Relaxed structures: ScInN2

Films of ScInN2 with (010) faces were cut to different thicknesses. Each has the bulk's composition, and bare surfaces. The in-plane lattice was held at the bulk's, and all atoms relaxed.

The (010) surface of ScInN2 (Pmmn), 4.6 Å film, relaxed in r2SCAN (VASP):
8
Lattice="6.4494 0 0 0 3.259 0 0 0 15.3121" pbc="T T F"
In 0.819 0 6.529
N 5.634 1.63 6.452
Sc 4.071 0 6.572
N 2.486 1.63 6.593
N 3.964 0 8.719
Sc 2.378 1.63 8.74
In 5.631 1.63 8.783
N 0.816 0 8.861

The (010) surface of ScInN2 (Pmmn), 4.6 Å film, relaxed in PBE (VASP):
8
Lattice="6.4853 0 0 0 3.2798 0 0 0 15.3121" pbc="T T F"
N 5.657 1.64 6.436
In 0.823 0 6.521
Sc 4.094 0 6.576
N 2.516 1.64 6.59
N 3.97 0 8.722
Sc 2.391 1.64 8.736
In 5.662 1.64 8.791
N 0.829 0 8.876

The (010) surface of ScInN2 (Pmmn), 6.9 Å film, relaxed in r2SCAN (VASP):
12
Lattice="6.4494 0 0 0 3.259 0 0 0 17.6242" pbc="T T F"
In 0.834 0 6.506
N 5.639 1.63 6.501
Sc 4.035 0 6.61
N 2.511 1.63 6.551
N 0.837 0 8.812
N 3.938 0 8.812
Sc 2.352 1.63 8.812
In 5.639 1.63 8.812
Sc 4.035 0 11.015
In 0.834 0 11.118
N 2.511 1.63 11.074
N 5.639 1.63 11.123

The (010) surface of ScInN2 (Pmmn), 6.9 Å film, relaxed in PBE (VASP):
12
Lattice="6.4853 0 0 0 3.2798 0 0 0 17.6242" pbc="T T F"
In 0.839 0 6.485
N 2.544 1.64 6.543
N 5.666 1.64 6.482
Sc 4.051 0 6.616
N 0.851 0 8.812
N 3.942 0 8.812
Sc 2.356 1.64 8.812
In 5.673 1.64 8.812
Sc 4.051 0 11.008
In 0.839 0 11.139
N 2.544 1.64 11.081
N 5.666 1.64 11.142

The (010) surface of ScInN2 (Pmmn), 9.2 Å film, relaxed in r2SCAN (VASP):
16
Lattice="6.4494 0 0 0 3.259 0 0 0 19.9364" pbc="T T F"
In 0.828 0 6.519
N 5.639 1.63 6.498
Sc 4.022 0 6.609
N 2.496 1.63 6.573
N 0.834 0 8.847
N 3.93 0 8.784
Sc 2.38 1.63 8.829
In 5.626 1.63 8.797
In 0.823 0 11.14
Sc 4.069 0 11.107
N 5.616 1.63 11.089
N 2.519 1.63 11.152
Sc 2.427 1.63 13.328
N 0.81 0 13.439
N 3.954 0 13.364
In 5.621 1.63 13.417

The (010) surface of ScInN2 (Pmmn), 9.2 Å film, relaxed in PBE (VASP):
16
Lattice="6.4853 0 0 0 3.2798 0 0 0 19.9364" pbc="T T F"
In 0.834 0 6.493
N 5.666 1.64 6.471
Sc 4.034 0 6.608
N 2.527 1.64 6.558
N 0.846 0 8.844
N 3.934 0 8.778
Sc 2.39 1.64 8.83
In 5.659 1.64 8.784
Sc 4.095 0 11.107
N 5.639 1.64 11.092
In 0.826 0 11.153
N 2.551 1.64 11.158
Sc 2.451 1.64 13.328
N 3.958 0 13.378
In 5.651 1.64 13.444
N 0.819 0 13.466
